Crystal record: Sc3LaAl8 (P3m1)

Sc3LaAl8 was built from Mg3LaAl8 (P3m1) by replacing Mg by Sc.

How was it computed?
Our DFT code relaxed the cell in r2SCAN, with our DFT code's soft PAW datasets, plane waves to 500 eV, Gaussian smearing of 0.1 eV. A copy was also relaxed with PBEsol (our DFT code).

Computing times, on virtual CPUs of a shared AMD EPYC server
Method | k-points | One run
r2SCAN (our DFT code) | 7×7×4 | 65 s on 1 CPU
PBEsol (our DFT code) | 7×7×4 | 37 s on 1 CPU
r2SCAN-L (VASP) | 7×7×4 | not given
r2SCAN+SOC (our DFT code) | 7×7×4 | 1.8 min on 1 CPU
HSE06 (our DFT code) | 7×7×4 | 63 s on 6 CPUs
HISS (our DFT code) | 7×7×4 | 70 s on 6 CPUs
One run is the wall time to compute the 12-atom cell from scratch, at fixed geometry with those k-points, plus any analysis of its bands, orbitals and charges, which differs between methods.

The resistivity is only the part that phonons cause in a perfect, ordered crystal, by the Boltzmann equation with harmonic phonons and no thermal expansion. In tests, half of 74 compounds measured 1.1 to 2 times r2SCAN's value, or 1.2 to 2.1 times PBEsol's, in part from their defects. A quarter measured more, carbides often several times as much, and a few about a third less than was computed. The mean over directions is the inverse of the mean conductivity, and is near a polycrystal's value.

Where are the atoms?
data_Sc3LaAl8
_symmetry_space_group_name_H-M 'P3m1'
_symmetry_Int_Tables_number 156
_cell_length_a 5.415
_cell_length_b 5.415
_cell_length_c 9.069
_cell_angle_alpha 90
_cell_angle_beta 90
_cell_angle_gamma 120
loop_
_atom_site_label
_atom_site_fract_x
_atom_site_fract_y
_atom_site_fract_z
Sc1 0 0 0.3701
Sc2 0.3333 0.6667 0.5009
Sc3 0.3333 0.6667 0.8577
Al1 0.6667 0.3333 0.4398
Al2 0.6667 0.3333 0.9318
Al3 0.0064 0.5032 0.1985
Al4 0.3266 0.1633 0.6774
La1 0 0 0.002

What is known of its stability?
At 0 K, r2SCAN finds no imaginary vibration in a supercell of 96 atoms.

What does the calculation predict?
Method | Formation energy (eV/atom) | Volume per atom (Å³) | Resistivity from phonons at 300 K (mean over directions), in μΩ cm | Bulk modulus (GPa)
r2SCAN | −0.499 | 19.19 | 31.9 | n/a
PBEsol | −0.458 | 18.90 | 35.4 | 83

It has no band gap in r2SCAN. It has none in HSE06 or HISS either.